Relaxed structures: NbSe2

In NbSe2, every Se atom was replaced by O or S. Each began in the structure of NbSe2, and the atoms and the lattice relaxed within its symmetry.

NbO2 (P63/mmc), unstable to distortion according to a learned potential, relaxed in r2SCAN+D3(BJ) (VASP):
{"group": "P6_3/mmc", "cell": {"a": 3.006, "c": 18.774}, "sites": [["Nb", "2a", 0, 0, 0], ["Nb", "2b", 0, 0, 0.25], ["O", "4f", "1/3", "2/3", 0.0575], ["O", "4f", "1/3", "2/3", 0.6878]]}

NbO2 (P63/mmc), unstable to distortion according to a learned potential, relaxed in rev-vdW-DF2 (VASP):
{"group": "P6_3/mmc", "cell": {"a": 3.007, "c": 19.012}, "sites": [["Nb", "2a", 0, 0, 0], ["Nb", "2b", 0, 0, 0.25], ["O", "4f", "1/3", "2/3", 0.0578], ["O", "4f", "1/3", "2/3", 0.6882]]}

NbS2 (P63/mmc), relaxed in rev-vdW-DF2 (VASP):
{"group": "P6_3/mmc", "cell": {"a": 3.337, "c": 23.444}, "sites": [["Nb", "2a", 0, 0, 0], ["Nb", "2b", 0, 0, 0.25], ["S", "4f", "1/3", "2/3", 0.0663], ["S", "4f", "1/3", "2/3", 0.6835]]}

NbS2 (P63/mmc), held on the lattice of NbSe2, relaxed in r2SCAN+D3(BJ) (VASP):
{"group": "P6_3/mmc", "cell": {"a": 3.47, "c": 25.013}, "sites": [["Nb", "2a", 0, 0, 0], ["Nb", "2b", 0, 0, 0.25], ["S", "4f", "1/3", "2/3", 0.0595], ["S", "4f", "1/3", "2/3", 0.6895]]}

NbS2 (P63/mmc), held on the lattice of NbSe2, relaxed in rev-vdW-DF2 (VASP):
{"group": "P6_3/mmc", "cell": {"a": 3.453, "c": 24.952}, "sites": [["Nb", "2a", 0, 0, 0], ["Nb", "2b", 0, 0, 0.25], ["S", "4f", "1/3", "2/3", 0.0606], ["S", "4f", "1/3", "2/3", 0.6886]]}
